Magnetic moments of Ba4MoCr3O12 (I4/mmm)

The starting structure is that of Sr4MoFe3O12 (Im-3m), with Fe replaced by Cr, and Sr replaced by Ba.

VASP relaxed the atoms and the lattice in PBE+U, with PBE PAW potentials (O, Cr_pv, Mo_pv, Ba_sv_GW), a 520 eV cutoff, Gaussian smearing of 0.05 eV, U = 3.7 eV on Cr d, U = 4.38 eV on Mo d and 4×4×4 k-points along the computed cell's own vectors. r2SCAN was run once at that geometry, with no U, from the same starting spins. Its potential for Cr has the 3p shell in the core. The spins are collinear and spin–orbit coupling is left out, so no moment has an orbital part. An atom's moment is the part within a sphere round it, so the atoms' moments needn't add up to the cell's. In a test, such moments on V to Ni lay typically 0.2 to 0.4 μB from measured ordered moments. In a test, a search of spin orders like the one below ended with antiparallel spins for three in four known antiferromagnets, and with parallel ones for seven in eight ferromagnets.

Computing times, on virtual CPUs of a shared server
Method | k-points | Work | Runs | Total CPU time
PBE+U (VASP) | 4×4×4 | 1 cell of 20 atoms, relaxed | 7 | 2.6 h
r2SCAN (VASP) | 4×4×4 | 1 cell of 20 atoms, fixed geometry | 1 | 36 min
A total includes any relaxation, mostly from another method's geometry, and further runs for band edges, spin states, other properties or references, whose cells and meshes can differ.

The relaxed crystal lies within 0.1 Å of the higher symmetry Im-3m. In a test of crystals so near a higher symmetry, about one in twenty had stopped over 1 meV per atom short of its minimum. In a metal, r2SCAN tends to overstate moments. The PBE+U formation energy is against the pure elements, each relaxed by the same method but with no U on Cr or Mo. It includes the fitted corrections of Wang et al. (2021) that the Materials Project uses: −0.687 eV for each O, −1.999 eV for each Cr and −3.202 eV for each Mo. In a test on known compounds, such values lay typically 0.05 eV per atom from measured enthalpies, and over 0.18 in one case of ten. It doesn't show whether the crystal is stable against other compounds.

The crystal is tetragonal, I4/mmm (No. 139), with a = 8.065 Å, c = 8.046 Å. These and the sites are of the conventional cell, and the computed one has 20 atoms.

Element | Site | Position | Spin moment in PBE+U (μB) | Spin moment in r2SCAN (μB)
O | 8i | 0, 0.2406, 0 | −0.02 | −0.01
O | 8j | 0.2476, 1/2, 0 | −0.06 | 0.01
O | 4d | 0, 1/2, 1/4 | −0.12 | −0.08
O | 4e | 0, 0, 0.2399 | 0.02 | 0.02
Cr | 4c | 0, 1/2, 0 | 2.70 | 2.44
Cr | 2b | 0, 0, 1/2 | −2.86 | −2.71
Mo | 2a | 0, 0, 0 | 0.00 | −0.01
Ba | 8f | 1/4, 1/4, 1/4 | 0.00 | 0.00

Net spin moment of the 20-atom cell: PBE+U gives 2.00 μB, r2SCAN gives 2.06 μB
Formation energy: PBE+U gives −2.662 eV/atom
Volume: PBE+U gives 13.08 Å³ per atom

In PBE+U the state given has antiparallel spins that don't cancel, and no gap or one of under 0.1 eV. Its spins started with sizes of 4 μB on Cr. The crystal was first relaxed from a start with parallel spins, and one other pattern of signs was then tried at that geometry. That lay 17 meV per atom of Cr below the first state, so it was relaxed in its turn and is the one given. The first had parallel spins, with a net moment of 8.00 μB for this cell. An order that wasn't tried may lie lower. The relaxation kept the symmetry of the atoms and their starting spins. Any distortions of under 0.02 Å were then averaged out. The crystal started in the space group Im-3m and ended in I4/mmm. That change may belong to this one state at 0 K, and need not be seen in a sample.